Crystal record: Ti4CrN4 (I4/m)

Ti4CrN4 was built from Ti4VN4 (I4/m) by replacing V by Cr.

How was it computed?
The geometry is from r2SCAN (our DFT code, 500 eV cutoff) under symmetry constraints. Single-point runs followed with PBEsol+SOC (VASP). Values from the hybrid HSE06 (our DFT code) and PBEsol (our DFT code) follow a separate relaxation.

Computing times, on virtual CPUs of a shared Intel Xeon server
Method | k-points | One run
r2SCAN (our DFT code) | 9×9×9 | 2.6 min on 1 CPU
PBEsol (our DFT code) | 9×9×9 | 1.9 min on 1 CPU
PBEsol+SOC (VASP) | 9×9×9 | not given
r2SCAN+rVV10 (our DFT code) | 9×9×9 | 90 s on 4 CPUs
HSE06 (our DFT code) | 9×9×9 | 76 s on 16 CPUs
PBEsol+DMFT (w2dynamics) | 10×10×10 | not given
One run is the wall time to compute the 9-atom cell from scratch, at fixed geometry with those k-points, plus any analysis of its bands, orbitals and charges, which differs between methods. DMFT's k-points and times are for primitive cells, which can have fewer atoms, and one run covers its bands and all the iterations of its loop.

r2SCAN tends to overstate a metal's moments. HSE06 tends to make a metal's bands too wide and its moments too large, so a GGA is often nearer to measurement. The density of states is a broadened average over interpolated bands, and can be 20% or more from the value at the Fermi level itself. The spins were started parallel, and another order may lie lower.

What does the calculation predict?
Property | r2SCAN | HSE06 | PBEsol | PBEsol+SOC
Formation energy (eV/atom) | −1.624 | n/a | −1.626 | n/a
Spin moment per atom (μB) | 0.14 | 0.24 | 0.03 | 0.07
Volume per atom (Å³) | 10.23 | n/a | 9.81 | n/a
Bulk modulus (GPa) | 215 | n/a | 253 | n/a
Density of states at E_F (states/eV per atom) | 0.40 | 0.35 | 0.34 | 0.42
Shear modulus (GPa) | 153 | n/a | 174 | n/a
Debye temperature from elasticity (K) | 808 | n/a | 855 | n/a
Highest phonon at Γ (cm⁻¹) | n/a | n/a | 686 | n/a

It has no band gap in r2SCAN, and the states at the Fermi level are mainly Ti d and Cr d. It has none in HSE06 either. Dynamical mean-field theory (PBEsol+DMFT in w2dynamics; U = 5.7 eV and J = 0.7 eV on Cr d; U = 4.6 eV and J = 0.57 eV on Ti d; a static U of 6 eV on N p) describes the paramagnet at 600 K. Such results depend on U and J, and some true Mott insulators stay metals. The paramagnet is a Fermi liquid. It has a mass enhancement of 1.6 and unscreened d moments of up to 0.9 μB.

What is known of its stability?
At 0 K, PBEsol finds no imaginary vibration at the zone centre.

Where are the atoms?
The crystal is tetragonal (I4/m). Its primitive cell in POSCAR format:
Ti4CrN4
1.0
-3.2956 3.2956 2.1196
3.2956 -3.2956 2.1196
3.2956 3.2956 -2.1196
N Ti Cr
4 4 1
Direct
0.0996 0.7027 0.8022
0.9004 0.2973 0.1978
0.2973 0.0996 0.3969
0.7027 0.9004 0.6031
0.1909 0.3899 0.5808
0.8091 0.6101 0.4192
0.6101 0.1909 0.801
0.3899 0.8091 0.199
0 0 0